Magnetic moments of Mg17NiZn11 (Cm)

The starting structure is that of Mg17ZnAl11 (Cm), with Zn replaced by Ni, and Al replaced by Zn.

Method
VASP relaxed the atoms and the lattice in PBE, with PBE PAW potentials (Mg, Ni_pv, Zn), a 520 eV cutoff, Gaussian smearing of 0.1 eV and 4×4×4 k-points along the computed cell's own vectors. The spins are collinear and spin–orbit coupling is left out, so no moment has an orbital part. An atom's moment is the part within a sphere round it, so the atoms' moments needn't add up to the cell's.

Computing times, on virtual CPUs of a shared Intel Xeon server
Method | k-points | Work | Runs | Total CPU time
PBE (VASP) | 4×4×4 | 1 cell of 29 atoms, relaxed | 4 | 4.2 h
A total includes any relaxation, mostly from another method's geometry, and further runs for band edges, spin states, other properties or references, whose cells and meshes can differ.

The PBE formation energy is against the pure elements, each relaxed by the same method, and has no fitted corrections. In a test on known compounds, such values lay typically 0.05 eV per atom from measured enthalpies, and over 0.18 in one case of ten. It doesn't show whether the crystal is stable against other compounds.

Structure
The crystal is monoclinic, Cm (No. 8), with a = 10.215 Å, b = 14.466 Å, c = 8.832 Å, β = 125.0°. These and the sites are of the conventional cell, and the computed one has 29 atoms.

Element | Site | Position | Spin moment in PBE (μB)
Mg | 2a | 0.6662, 0, 0.6608 | 0.00
Mg | 2a | 0.3985, 0, 0.7090 | 0.00
Mg | 2a | 0.0087, 0, 0.0086 | 0.00
Mg | 2a | 0.6711, 0, 0.2841 | 0.00
Mg | 2a | 0.9934, 0, 0.3476 | 0.00
Mg | 4b | 0.4562, 0.1385, 0.9988 | 0.00
Mg | 4b | 0.0409, 0.3476, 0.3860 | 0.00
Mg | 4b | 0.1601, 0.1610, 0.5947 | 0.00
Mg | 4b | 0.1767, 0.1666, 0.0069 | 0.00
Mg | 4b | 0.4905, 0.1997, 0.6884 | 0.00
Mg | 4b | 0.2965, 0.3009, 0.3178 | 0.00
Ni | 2a | 0.3572, 0, 0.1781 | 0.00
Zn | 2a | 0.1966, 0, 0.8337 | 0.00
Zn | 4b | 0.2253, 0.4099, 0.0003 | 0.00
Zn | 4b | 0.2709, 0.0909, 0.3610 | 0.00
Zn | 4b | 0.4133, 0.4080, 0.6340 | 0.00
Zn | 4b | 0.3222, 0.3174, 0.8145 | 0.00
Zn | 4b | 0.0015, 0.1845, 0.1866 | 0.00

Results
Property | Method and value
Net spin moment of the 29-atom cell | PBE gives 0.00 μB
Formation energy | PBE gives −0.087 eV/atom
Volume | PBE gives 18.44 Å³ per atom

In PBE the state given has no atom with a moment of 0.1 μB or more, and no gap or one of under 0.1 eV. Its spins started with sizes of 1.5 μB on Ni. The crystal was relaxed from a start with parallel spins. No antiparallel start was tried, and one might keep its moments. The relaxation kept the symmetry of the atoms and their starting spins. Any distortions of under 0.02 Å were then averaged out.